Tetragonal Nb2Ru4TiAl from first principles

Nb2Ru4TiAl was built from NbRu2Al (Fm-3m) by rearranging the Al and Nb atoms into a pattern of space group P4/mmm, then making a 1 + 1 superlattice of Al and Ti (001) planes.

How was it computed?
We optimised the atoms and lattice with plane-wave r2SCAN in VASP, keeping the symmetry. We then ran the hybrid HSE06 (VASP) on the result. For comparison we relaxed it with PBEsol (VASP) and the machine-learned potential PET-OMat-S.

Computing times, on virtual CPUs of a shared Intel Xeon server
Method | k-points | One run
r2SCAN (VASP) | 9×9×6 | not given
r2SCAN (GPAW) | 9×9×6 | 2.3 min on 8 CPUs
PBEsol (VASP) | 9×9×6 | not given
TASK (VASP) | 9×9×6 | not given
revTPSS (VASP) | 9×9×6 | not given
HSE06 (VASP) | 8×8×6 | not given
PET-OMat-S | n/a | under 1 s on 1 CPU
One run is the wall time to compute the 8-atom cell from scratch, at fixed geometry with those k-points, plus any analysis of its bands, orbitals and charges, which differs between methods. HSE06 (VASP) takes its exact exchange from every second k-point along each axis.

HSE06 tends to make a metal's bands too wide and its moments too large, so a GGA is often nearer to measurement. The density of states is a broadened average over interpolated bands, and can be 20% or more from the value at the Fermi level itself. A review of the runs doubts the density of states, as the average over energy may be far from the value at the Fermi level itself, and can even change the other way.

Where are the atoms?
The crystal is tetragonal (P4/mmm). Its primitive cell in JSON:
{"lattice_angstrom": [[4.3736, 0.0, 0.0], [0.0, 4.3736, 0.0], [0.0, 0.0, 6.2072]], "species": ["Ti", "Al", "Nb", "Nb", "Ru", "Ru", "Ru", "Ru"], "fractional": [[0.0, 0.0, 0.0], [0.0, 0.0, 0.5], [0.5, 0.5, 0.0], [0.5, 0.5, 0.5], [0.5, 0.0, 0.2512], [0.5, 0.0, 0.7488], [0.0, 0.5, 0.2512], [0.0, 0.5, 0.7488]]}

What is known of its stability?
At 0 K, PBEsol finds no imaginary vibration at the zone centre.

What does the calculation predict?
Method | Formation energy (eV/atom) | Volume per atom (Å³) | Bulk modulus (GPa) | Density of states within 0.4 eV of E_F (states/eV per atom)
r2SCAN | −0.630 | 14.84 | n/a | 0.65
HSE06 | n/a | n/a | n/a | 0.37
PBEsol | −0.537 | 14.57 | n/a | 0.67
PET-OMat-S | −0.516 | 15.16 | 218 | n/a

It has no band gap in r2SCAN, and the states at the Fermi level are mainly Ru d and Nb d. It has none in HSE06 either.